Crystal record: LaNiAuTl4 (Pnma)

The starting structure is that of LaAu2In4 (Pnma), with the Au on one of its sites replaced by Ni, and In replaced by Tl.

Method
VASP relaxed the atoms and the lattice in PBE, with PBE PAW potentials (Ni_pv, La, Au, Tl_d), a 520 eV cutoff, Gaussian smearing of 0.1 eV and 2×6×4 k-points along the computed cell's own vectors. The spins are collinear and spin–orbit coupling is left out, so no moment has an orbital part. An atom's moment is the part within a sphere round it, so the atoms' moments needn't add up to the cell's.

Computing times, on virtual CPUs of a shared server
Method | k-points | Work | Runs | Total CPU time
PBE (VASP) | 2×6×4 | 1 cell of 28 atoms, relaxed | 5 | 34 h
A total includes any relaxation, mostly from another method's geometry, and further runs for band edges, spin states, other properties or references, whose cells and meshes can differ.

The PBE formation energy is against the pure elements, each relaxed by the same method, and has no fitted corrections. In a test on known compounds, such values lay typically 0.05 eV per atom from measured enthalpies, and over 0.18 in one case of ten. It doesn't show whether the crystal is stable against other compounds.

Structure
The crystal is orthorhombic (Pnma). Its 28-atom cell in fractional coordinates:
a, b, c = 19.54, 4.713, 7.4 Å; α, β, γ = 90°, 90°, 90°
Ni 0.779 0.25 0.9671
Ni 0.221 0.75 0.0329
Ni 0.721 0.75 0.4671
Ni 0.279 0.25 0.5329
La 0.6419 0.75 0.9659
La 0.3581 0.25 0.0341
La 0.8581 0.25 0.4659
La 0.1419 0.75 0.5341
Au 0.5483 0.25 0.7544
Au 0.4517 0.75 0.2456
Au 0.9517 0.75 0.2544
Au 0.0483 0.25 0.7456
Tl 0.6945 0.25 0.2615
Tl 0.3055 0.75 0.7385
Tl 0.8055 0.75 0.7615
Tl 0.1945 0.25 0.2385
Tl 0.6947 0.25 0.6738
Tl 0.3053 0.75 0.3262
Tl 0.8053 0.75 0.1738
Tl 0.1947 0.25 0.8262
Tl 0.5345 0.25 0.1653
Tl 0.4655 0.75 0.8347
Tl 0.9655 0.75 0.6653
Tl 0.0345 0.25 0.3347
Tl 0.4185 0.25 0.5194
Tl 0.5815 0.75 0.4806
Tl 0.0815 0.75 0.0194
Tl 0.9185 0.25 0.9806

Spin moments in μB, in the same order of atoms:
PBE: 0.00 0.00 0.00 0.00 0.00 0.00 0.00 0.00 0.00 0.00 0.00 0.00 0.00 0.00 0.00 0.00 0.00 0.00 0.00 0.00 0.00 0.00 0.00 0.00 0.00 0.00 0.00 0.00

Results
Net spin moment of the 28-atom cell: PBE gives 0.00 μB
Formation energy: PBE gives −0.172 eV/atom
Volume: PBE gives 24.34 Å³ per atom

In PBE the state given has no atom with a moment of 0.1 μB or more, and no gap or one of under 0.1 eV. Its spins started with sizes of 1.5 μB on Ni. The crystal was first relaxed from a start with parallel spins, and two other patterns of signs were then tried at that geometry. Both ended with much the same moments as the first. An order that wasn't tried may lie lower. The relaxation kept the symmetry of the atoms and their starting spins. Any distortions of under 0.02 Å were then averaged out.